Tetragonal TaWO4 from first principles

This crystal was derived from TaNbO4 (P-421m; itself made from NbO2 by substitution) by replacing Nb by W.

How was it computed?
We optimised the atoms and lattice with plane-wave PBEsol in VASP, keeping the symmetry. For comparison we relaxed it with the machine-learned potential PET-OMat-S.

Computing times, on virtual CPUs of a shared server
Method | k-points | One run
PBEsol (VASP) | 7×7×6 | not given
MS2 (GPAW) | 7×7×6 | 4.8 min on 8 CPUs
HSE06 (VASP) | 4×4×3 | not given
PET-OMat-S | n/a | under 1 s on 1 CPU
One run is the wall time to compute the 12-atom cell from scratch, at fixed geometry with those k-points, plus any analysis of its bands, orbitals and charges, which differs between methods.

The density of states is a broadened average over interpolated bands, and can be 20% or more from the value at the Fermi level itself.

Where are the atoms?
The crystal is tetragonal (P-421m). Its primitive cell in POSCAR format:
TaWO4
1.0
4.9405 0 0
0 4.9405 0
0 0 5.6099
O W Ta
8 2 2
Direct
0.2087 0.7087 0.6267
0.2791 0.2209 0.8817
0.7913 0.2913 0.6267
0.7209 0.7791 0.8817
0.2209 0.7209 0.1183
0.2913 0.2087 0.3733
0.7791 0.2791 0.1183
0.7087 0.7913 0.3733
0 0.5 0.8882
0.5 0 0.1118
0.5 0 0.6403
0 0.5 0.3597

What does the calculation predict?
Property | PBEsol | PET-OMat-S
Formation energy (eV/atom) | −2.330 | n/a
Volume per atom (Å³) | 11.41 | 12.57
Bulk modulus (GPa) | n/a | 205
Density of states within 0.4 eV of E_F (states/eV per atom) | 0.38 | n/a

It has no band gap in PBEsol, and the states at the Fermi level are mainly W d and Ta d. Local-orbital PBE in the program CP2K has no result, as its relaxation didn't settle in 14 steps.

What is known of its stability?
At 0 K, PET-OMat-S finds no imaginary vibration in a supercell of 48 atoms.